Relaxed structures: Cd2HgTe3

The outermost plane of Te on both faces of a (010) film of Cd2HgTe3 was replaced by S or Se. The film has 12 atoms in its cell. They relaxed, at the in-plane lattice that an earlier step gave it.

A (010) film of Cd2HgTe3, about 14 Å thick ({110} on the underlying cubic axes), relaxed in PBEsol:
12
Lattice="4.5996 0 0 0 6.4873 0 0 0 24.4921" pbc="T T F"
Te 0 4.883 6.255
Cd 2.3 3.614 7.122
Hg 0 6.361 8.607
Te 2.3 1.51 8.9
Te 0 4.789 11.015
Cd 2.3 3.171 11.202
Cd 0 6.414 13.29
Te 2.3 1.546 13.477
Te 0 4.754 15.592
Hg 2.3 3.117 15.885
Cd 0 0.37 17.37
Te 2.3 1.639 18.237

A (010) film of Cd2HgTe3, about 14 Å thick ({110} on the underlying cubic axes), relaxed in r2SCAN:
12
Lattice="4.5996 0 0 0 6.4873 0 0 0 24.4921" pbc="T T F"
Te 0 4.89 6.125
Cd 2.3 3.607 7.021
Hg 0 6.346 8.506
Te 2.3 1.523 8.846
Te 0 4.802 10.979
Cd 2.3 3.16 11.2
Cd 0 6.404 13.292
Te 2.3 1.558 13.513
Te 0 4.767 15.646
Hg 2.3 3.102 15.986
Cd 0 0.363 17.471
Te 2.3 1.646 18.367

A (010) film of Cd2HgTe3, about 14 Å thick ({110} on the underlying cubic axes), with S for the outermost Te, relaxed in PBEsol:
12
Lattice="4.5996 0 0 0 6.4873 0 0 0 24.9826" pbc="T T F"
S 0 4.761 6.957
Cd 2.3 3.818 7.473
Hg 0 6.374 8.901
Te 2.3 1.517 9.058
Te 0 4.748 11.286
Cd 2.3 3.11 11.412
Cd 0 6.353 13.571
Te 2.3 1.504 13.697
Te 0 4.76 15.925
Hg 2.3 3.13 16.082
Cd 0 0.574 17.51
S 2.3 1.518 18.026

A (010) film of Cd2HgTe3, about 14 Å thick ({110} on the underlying cubic axes), with S for the outermost Te, relaxed in r2SCAN:
12
Lattice="4.5996 0 0 0 6.4873 0 0 0 24.9826" pbc="T T F"
S 0 4.767 6.838
Cd 2.3 3.817 7.361
Hg 0 6.365 8.813
Te 2.3 1.53 8.998
Te 0 4.755 11.252
Cd 2.3 3.093 11.406
Cd 0 6.337 13.577
Te 2.3 1.511 13.731
Te 0 4.774 15.984
Hg 2.3 3.122 16.169
Cd 0 0.573 17.622
S 2.3 1.523 18.145

A (010) film of Cd2HgTe3, about 14 Å thick ({110} on the underlying cubic axes), with Se for the outermost Te, relaxed in PBEsol:
12
Lattice="4.5996 0 0 0 6.4873 0 0 0 24.9826" pbc="T T F"
Se 0 4.823 6.758
Cd 2.3 3.742 7.427
Hg 0 6.365 8.892
Te 2.3 1.513 9.088
Te 0 4.758 11.278
Cd 2.3 3.127 11.422
Cd 0 6.37 13.56
Te 2.3 1.514 13.705
Te 0 4.757 15.895
Hg 2.3 3.121 16.09
Cd 0 0.498 17.555
Se 2.3 1.58 18.225

A (010) film of Cd2HgTe3, about 14 Å thick ({110} on the underlying cubic axes), with Se for the outermost Te, relaxed in r2SCAN:
12
Lattice="4.5996 0 0 0 6.4873 0 0 0 24.9826" pbc="T T F"
Se 0 4.828 6.637
Cd 2.3 3.738 7.319
Hg 0 6.353 8.798
Te 2.3 1.527 9.031
Te 0 4.768 11.243
Cd 2.3 3.113 11.417
Cd 0 6.357 13.565
Te 2.3 1.524 13.74
Te 0 4.77 15.952
Hg 2.3 3.109 16.184
Cd 0 0.494 17.664
Se 2.3 1.585 18.346
